Relaxed structures: Pb6S5Te

One point defect at a time was put into Pb6S5Te: S vacancy (site 3 of 3); Pb vacancy (site 2 of 3). The perfect cell has 36 atoms. Its lattice was held, and the atoms relaxed.

A neutral S vacancy (site 3 of 3) in Pb6S5Te (P-3m1), 36-atom cell, relaxed in r2SCAN (VASP):
{"group": "P31m", "cell": {"a": 7.43, "c": 21.01}, "sites": [["Pb", "1a", 0, 0, 0.4068], ["Pb", "1a", 0, 0, 0.9166], ["Pb", "2b", "1/3", "2/3", 0.4019], ["Pb", "2b", "1/3", "2/3", 0.9167], ["Pb", "3c", 0, 0.3288, 0.5997], ["Pb", "3c", 0, 0.3332, 0.0791], ["Pb", "3c", 0, 0.6663, 0.2416], ["Pb", "3c", 0, 0.6734, 0.7544], ["S", "1a", 0, 0, 0.1618], ["S", "2b", "1/3", "2/3", 0.1625], ["S", "2b", "1/3", "2/3", 0.6786], ["S", "3c", 0, 0.3339, 0.3251], ["S", "3c", 0, 0.3381, 0.8362], ["S", "3c", 0, 0.669, 0.9993], ["Te", "3c", 0, 0.664, 0.5041]]}

A neutral S vacancy (site 3 of 3) in Pb6S5Te (P-3m1), 36-atom cell, relaxed in PBEsol (VASP):
{"group": "P31m", "cell": {"a": 7.334, "c": 20.751}, "sites": [["Pb", "1a", 0, 0, 0.0834], ["Pb", "1a", 0, 0, 0.5931], ["Pb", "2b", "1/3", "2/3", 0.0826], ["Pb", "2b", "1/3", "2/3", 0.5982], ["Pb", "3c", 0, 0.3272, 0.2453], ["Pb", "3c", 0, 0.3337, 0.7582], ["Pb", "3c", 0, 0.6662, 0.9205], ["Pb", "3c", 0, 0.6725, 0.3994], ["S", "1a", 0, 0, 0.8385], ["S", "2b", "1/3", "2/3", 0.322], ["S", "2b", "1/3", "2/3", 0.8379], ["S", "3c", 0, 0.33, 0.0011], ["S", "3c", 0, 0.6601, 0.1644], ["S", "3c", 0, 0.6679, 0.6753], ["Te", "3c", 0, 0.3377, 0.4959]]}

A neutral Pb vacancy (site 2 of 3) in Pb6S5Te (P-3m1), 36-atom cell, spin-polarized, relaxed in r2SCAN (VASP):
{"group": "P31m", "cell": {"a": 7.43, "c": 21.01}, "sites": [["Pb", "1a", 0, 0, 0.2421], ["Pb", "2b", "1/3", "2/3", 0.2414], ["Pb", "2b", "1/3", "2/3", 0.7595], ["Pb", "3c", 0, 0.3307, 0.9146], ["Pb", "3c", 0, 0.3357, 0.4043], ["Pb", "3c", 0, 0.6678, 0.0786], ["Pb", "3c", 0, 0.6725, 0.6029], ["S", "1a", 0, 0, 0.0065], ["S", "2b", "1/3", "2/3", 0.0003], ["S", "3c", 0, 0.3331, 0.1624], ["S", "3c", 0, 0.3535, 0.6737], ["S", "3c", 0, 0.6472, 0.8412], ["S", "3c", 0, 0.6694, 0.3213], ["Te", "1a", 0, 0, 0.4938], ["Te", "2b", "1/3", "2/3", 0.4999]]}

A neutral Pb vacancy (site 2 of 3) in Pb6S5Te (P-3m1), 36-atom cell, spin-polarized, relaxed in PBEsol (VASP) (doubtful):
{"group": "P31m", "cell": {"a": 7.334, "c": 20.751}, "sites": [["Pb", "1a", 0, 0, 0.7583], ["Pb", "2b", "1/3", "2/3", 0.2408], ["Pb", "2b", "1/3", "2/3", 0.7587], ["Pb", "3c", 0, 0.3264, 0.3971], ["Pb", "3c", 0, 0.3324, 0.9218], ["Pb", "3c", 0, 0.666, 0.5959], ["Pb", "3c", 0, 0.671, 0.0855], ["S", "1a", 0, 0, 0.996], ["S", "2b", "1/3", "2/3", 0.0002], ["S", "3c", 0, 0.3323, 0.6781], ["S", "3c", 0, 0.35, 0.1595], ["S", "3c", 0, 0.6483, 0.3249], ["S", "3c", 0, 0.6658, 0.8382], ["Te", "1a", 0, 0, 0.5034], ["Te", "2b", "1/3", "2/3", 0.499]]}
